Crystal record: Pd2Cu2InSn (I4mm)

The starting structure is that of CuAuSn (I4/mmm), with half of the Sn replaced by In and Au replaced by Pd in one ordered arrangement.

Method
VASP relaxed the cell in r2SCAN, with PBE PAW potentials (Cu, Pd, In_d, Sn_d), a 500 eV cutoff, Gaussian smearing of 0.1 eV. A copy was also relaxed with PBEsol (GPAW) and the machine-learned potential SevenNet-0.

Computing times, on virtual CPUs of a shared Intel Xeon server
Method | k-points | One run
r2SCAN (VASP) | 10×10×10 | not given
PBEsol (GPAW) | 10×10×10 | 3.3 min on 4 CPUs
SevenNet-0 | n/a | under 1 s on 1 CPU
One run is the wall time to compute the 6-atom cell from scratch, at fixed geometry with those k-points, plus any analysis of its bands, orbitals and charges, which differs between methods.

The density of states is a broadened average over interpolated bands, and can be 20% or more from the value at the Fermi level itself.

Structure
data_Pd2Cu2InSn
_symmetry_space_group_name_H-M 'I4mm'
_symmetry_Int_Tables_number 107
_cell_length_a 3.861
_cell_length_b 3.861
_cell_length_c 13.414
_cell_angle_alpha 90
_cell_angle_beta 90
_cell_angle_gamma 90
loop_
_atom_site_label
_atom_site_fract_x
_atom_site_fract_y
_atom_site_fract_z
Cu1 0 0.5 0.0004
Pd1 0 0 0.1333
Pd2 0 0 0.8689
In1 0 0 0.6608
Sn1 0 0 0.3363

Properties
Formation energy (eV/atom): r2SCAN gives −0.248, PBEsol gives −0.269, SevenNet-0 gives −0.306
Volume per atom (Å³): r2SCAN gives 16.66, PBEsol gives 16.31, SevenNet-0 gives 17.08
Bulk modulus (GPa): SevenNet-0 gives 103
Density of states at E_F (states/eV per atom): r2SCAN gives 0.43, PBEsol gives 0.44
Highest phonon at Γ (cm⁻¹): PBEsol gives 207, SevenNet-0 gives 185

It has no band gap in r2SCAN.

Stability
At 0 K, PBEsol finds no imaginary vibration at the zone centre.